Relaxed structures: SnSi6C7

In SnSi6C7, every Sn atom was replaced by Ge or Hf. Each began in the structure of SnSi6C7, and the atoms and the lattice relaxed within its symmetry.

SnSi6C7 (Imm2), relaxed in PBEsol (VASP):
{"group": "Imm2", "cell": {"a": 3.143, "b": 22.091, "c": 4.447}, "sites": [["C", "2b", 0, 0.5, 0.9357], ["C", "4d", 0, 0.0809, 0.0143], ["C", "4d", 0, 0.2162, 0.0064], ["C", "4d", 0, 0.3552, 0.0076], ["Si", "4d", 0, 0.1471, 0.7528], ["Si", "4d", 0, 0.2854, 0.7538], ["Si", "4d", 0, 0.4239, 0.7479], ["Sn", "2a", 0, 0, 0.7489]]}

SnSi6C7 (Imm2), relaxed in r2SCAN (VASP):
{"group": "Imm2", "cell": {"a": 3.142, "b": 22.087, "c": 4.448}, "sites": [["C", "2b", 0, 0.5, 0.935], ["C", "4d", 0, 0.081, 0.0144], ["C", "4d", 0, 0.2162, 0.0063], ["C", "4d", 0, 0.3552, 0.0077], ["Si", "4d", 0, 0.147, 0.7532], ["Si", "4d", 0, 0.2853, 0.7542], ["Si", "4d", 0, 0.4239, 0.7476], ["Sn", "2a", 0, 0, 0.7483]]}

GeSi6C7 (Imm2), relaxed in PBEsol (VASP):
{"group": "Imm2", "cell": {"a": 3.103, "b": 21.726, "c": 4.387}, "sites": [["C", "2b", 0, 0.5, 0.9798], ["C", "4d", 0, 0.0744, 0.005], ["C", "4d", 0, 0.2149, 0.0023], ["C", "4d", 0, 0.3565, 0.0026], ["Ge", "2a", 0, 0, 0.7476], ["Si", "4d", 0, 0.1442, 0.7509], ["Si", "4d", 0, 0.2856, 0.7513], ["Si", "4d", 0, 0.427, 0.7491]]}

GeSi6C7 (Imm2), relaxed in r2SCAN (VASP):
{"group": "Imm2", "cell": {"a": 3.101, "b": 21.714, "c": 4.384}, "sites": [["C", "2b", 0, 0.5, 0.0211], ["C", "4d", 0, 0.0746, 0.9946], ["C", "4d", 0, 0.2149, 0.9977], ["C", "4d", 0, 0.3565, 0.9974], ["Ge", "2a", 0, 0, 0.2524], ["Si", "4d", 0, 0.1442, 0.2491], ["Si", "4d", 0, 0.2856, 0.2486], ["Si", "4d", 0, 0.427, 0.2509]]}

HfSi6C7 (Imm2), relaxed in PBEsol (VASP):
{"group": "Imm2", "cell": {"a": 3.132, "b": 22.393, "c": 4.399}, "sites": [["C", "2b", 0, 0.5, 0.9388], ["C", "4d", 0, 0.0823, 0.011], ["C", "4d", 0, 0.2167, 0.0048], ["C", "4d", 0, 0.3542, 0.0075], ["Hf", "2a", 0, 0, 0.7585], ["Si", "4d", 0, 0.148, 0.7532], ["Si", "4d", 0, 0.285, 0.7528], ["Si", "4d", 0, 0.4225, 0.7471]]}
